Relaxed structures: HfMoSi2C4

One point defect at a time was put into HfMoSi2C4: C vacancy (next to 1 Mo and 3 Si); Si vacancy (site 1 of 2). The perfect cell has 32 atoms. Its lattice was held, and the atoms relaxed.

A neutral C vacancy (next to 1 Mo and 3 Si) in HfMoSi2C4 (P3m1), 32-atom cell, relaxed in r2SCAN:
{"group": "P3m1", "cell": {"a": 6.449, "c": 10.962}, "sites": [["C", "1a", 0, 0, 0.0148], ["C", "1a", 0, 0, 0.496], ["C", "1c", "2/3", "1/3", 0.7141], ["C", "3d", 0.0054, 0.5027, 0.4885], ["C", "3d", 0.0109, 0.5055, 0.0147], ["C", "3d", 0.1673, 0.3346, 0.7203], ["C", "3d", 0.3304, 0.1652, 0.2678], ["Hf", "1a", 0, 0, 0.8068], ["Hf", "3d", 0.5017, 0.0034, 0.8065], ["Mo", "1b", "1/3", "2/3", 0.1227], ["Mo", "3d", 0.336, 0.168, 0.0766], ["Si", "1a", 0, 0, 0.323], ["Si", "1c", "2/3", "1/3", 0.5433], ["Si", "3d", 0.0019, 0.501, 0.3103], ["Si", "3d", 0.1675, 0.335, 0.5494]]}

A neutral C vacancy (next to 1 Mo and 3 Si) in HfMoSi2C4 (P3m1), 32-atom cell, relaxed in PBE:
{"group": "P3m1", "cell": {"a": 6.471, "c": 11.017}, "sites": [["C", "1a", 0, 0, 0.0155], ["C", "1a", 0, 0, 0.4958], ["C", "1c", "2/3", "1/3", 0.7136], ["C", "3d", 0.0054, 0.5027, 0.4882], ["C", "3d", 0.0137, 0.5068, 0.0155], ["C", "3d", 0.1673, 0.3347, 0.7203], ["C", "3d", 0.3303, 0.1651, 0.2669], ["Hf", "1a", 0, 0, 0.8081], ["Hf", "3d", 0.502, 0.0039, 0.8075], ["Mo", "1b", "1/3", "2/3", 0.1224], ["Mo", "3d", 0.3367, 0.1683, 0.0765], ["Si", "1a", 0, 0, 0.3224], ["Si", "1c", "2/3", "1/3", 0.5427], ["Si", "3d", 0.0026, 0.5013, 0.31], ["Si", "3d", 0.1675, 0.335, 0.5492]]}

A neutral Si vacancy (site 1 of 2) in HfMoSi2C4 (P3m1), 32-atom cell, relaxed in r2SCAN:
{"group": "P3m1", "cell": {"a": 6.449, "c": 10.962}, "sites": [["C", "1a", 0, 0, 0.7276], ["C", "1b", "1/3", "2/3", 0.0117], ["C", "1b", "1/3", "2/3", 0.4968], ["C", "1c", "2/3", "1/3", 0.2578], ["C", "3d", 0.0048, 0.5024, 0.7216], ["C", "3d", 0.1664, 0.3328, 0.2728], ["C", "3d", 0.3295, 0.1647, 0.0078], ["C", "3d", 0.4027, 0.2013, 0.4874], ["Hf", "1b", "1/3", "2/3", 0.8077], ["Hf", "3d", 0.33, 0.165, 0.8031], ["Mo", "1c", "2/3", "1/3", 0.0717], ["Mo", "3d", 0.166, 0.3321, 0.0783], ["Si", "1b", "1/3", "2/3", 0.3245], ["Si", "3d", 0.0053, 0.5026, 0.5572], ["Si", "3d", 0.3367, 0.1683, 0.3195]]}

A neutral Si vacancy (site 1 of 2) in HfMoSi2C4 (P3m1), 32-atom cell, relaxed in PBE:
{"group": "P3m1", "cell": {"a": 6.471, "c": 11.017}, "sites": [["C", "1a", 0, 0, 0.2571], ["C", "1b", "1/3", "2/3", 0.7275], ["C", "1c", "2/3", "1/3", 0.0126], ["C", "1c", "2/3", "1/3", 0.4964], ["C", "3d", 0.0005, 0.5003, 0.2722], ["C", "3d", 0.1321, 0.2641, 0.4869], ["C", "3d", 0.1689, 0.3377, 0.0085], ["C", "3d", 0.3383, 0.1691, 0.7213], ["Hf", "1c", "2/3", "1/3", 0.8087], ["Hf", "3d", 0.1681, 0.3362, 0.8043], ["Mo", "1a", 0, 0, 0.0716], ["Mo", "3d", 0.0012, 0.5006, 0.0787], ["Si", "1c", "2/3", "1/3", 0.3239], ["Si", "3d", 0.1648, 0.3296, 0.319], ["Si", "3d", 0.3386, 0.1693, 0.5568]]}
